Monoclinic Na2CoHfO4 from first principles

Na2CoHfO4 was built from Na2CoSnO4 (C2/m; itself made from NaFeO2 by substitution) by replacing Sn by Hf.

How was it computed?
Structure relaxed by PBE in the program VASP. Relaxed separately: the machine-learned potential PET-OMat-S.

Computing times, on virtual CPUs of a shared server
Method | k-points | One run
PBE (VASP) | 11×11×6 | 3.5 min on 8 CPUs
PET-OMat-S | n/a | under 1 s on 1 CPU
One run is the wall time to compute the 8-atom cell from scratch, at fixed geometry with those k-points, plus any analysis of its bands, orbitals and charges, which differs between methods.

In PBE, the conduction edge lies off the points of symmetry and was only roughly located, which at times puts the electron mass 10% or more off. In PBE, the valence edge lies off the points of symmetry and was only roughly located, which at times puts the hole mass 10% or more off. The spins were started parallel, and another order may lie lower.

Where are the atoms?
The crystal is monoclinic (C2/m). Its primitive cell in POSCAR format:
Na2CoHfO4
1.0
5.5333 -1.5738 0.0153
5.5333 1.5738 0.0153
-0.8454 0 5.3765
O Na Co Hf
4 2 1 1
Direct
0.893 0.893 0.1094
0.107 0.107 0.8906
0.399 0.399 0.6401
0.601 0.601 0.3599
0.745 0.745 0.734
0.255 0.255 0.266
0 0 0.5
0.5 0.5 0

Na has 6 O at 2.39 to 2.44 Å; Hf has 6 O at 2.10 to 2.11 Å; Co has 6 O at 2.14 to 2.27 Å.

What does the calculation predict?
Band gap (eV): PBE gives 0.37
Formation energy (eV/atom): PBE gives −2.115
Spin moment per atom (μB): PBE gives 0.38
Volume per atom (Å³): PBE gives 11.71, PET-OMat-S gives 11.79
Bulk modulus (GPa): PET-OMat-S gives 101
Harmonic-mean electron mass (m_e): PBE gives 4.325
Harmonic-mean hole mass (m_e): PBE gives 3.49

In PBE the valence edge is mainly Co d; the conduction edge is mainly Co d. Local-orbital PBEsol in the program SIESTA disagrees on the band gap, giving 0.00 eV.

What is known of its stability?
At 0 K, PET-OMat-S finds no imaginary vibration in a supercell of 64 atoms.